Relaxed structures: Fe2CoNi

Biaxial strain was applied to Fe2CoNi in the (010) plane. Positive strain is tensile. Indices refer to the conventional cell of the ordered crystal (Pmma). On the tetragonal axes of the simpler crystal in which Co and Ni aren't told apart, (010) is of the type {001}. The atoms and the rest of the lattice relaxed, so that the only stress is the imposed one.

Fe2CoNi (Pmma), +1% biaxial strain in the (010) plane, spin-polarized, relaxed in PBEsol (VASP):
{"group": "Pmma", "cell": {"a": 5.008, "b": 3.441, "c": 10.031}, "sites": [["Co", "2f", 0.25, 0.5, 0.2502], ["Co", "2f", 0.25, 0.5, 0.5023], ["Fe", "4i", 0.0003, 0, 0.3749], ["Fe", "4i", 0.0011, 0, 0.1258], ["Ni", "2f", 0.25, 0.5, 0.7507], ["Ni", "2f", 0.25, 0.5, 0.9988]]}

Fe2CoNi (Pmma), +2% biaxial strain in the (010) plane, spin-polarized, relaxed in PBEsol (VASP):
{"group": "Pmma", "cell": {"a": 5.057, "b": 3.392, "c": 10.13}, "sites": [["Co", "2f", 0.25, 0.5, 0.2497], ["Co", "2f", 0.25, 0.5, 0.5026], ["Fe", "4i", 0.0006, 0, 0.3747], ["Fe", "4i", 0.001, 0, 0.1254], ["Ni", "2f", 0.25, 0.5, 0.7511], ["Ni", "2f", 0.25, 0.5, 0.9986]]}

Fe2CoNi (Pmma), +3% biaxial strain in the (010) plane, spin-polarized, relaxed in PBEsol (VASP) (doubtful):
{"group": "Pmma", "cell": {"a": 5.107, "b": 3.338, "c": 10.229}, "sites": [["Co", "2f", 0.25, 0.5, 0.2491], ["Co", "2f", 0.25, 0.5, 0.5029], ["Fe", "4i", 0.001, 0, 0.3745], ["Fe", "4i", 0.001, 0, 0.1252], ["Ni", "2f", 0.25, 0.5, 0.7515], ["Ni", "2f", 0.25, 0.5, 0.9983]]}

Fe2CoNi (Pmma), +3% biaxial strain in the (010) plane, other dimensions held, spin-polarized, relaxed in PBEsol (VASP):
{"group": "Pmma", "cell": {"a": 5.107, "b": 3.487, "c": 10.229}, "sites": [["Co", "2f", 0.25, 0.5, 0.2503], ["Co", "2f", 0.25, 0.5, 0.5029], ["Fe", "4i", 0.0006, 0, 0.3744], ["Fe", "4i", 0.0009, 0, 0.1254], ["Ni", "2f", 0.25, 0.5, 0.7511], ["Ni", "2f", 0.25, 0.5, 0.9986]]}
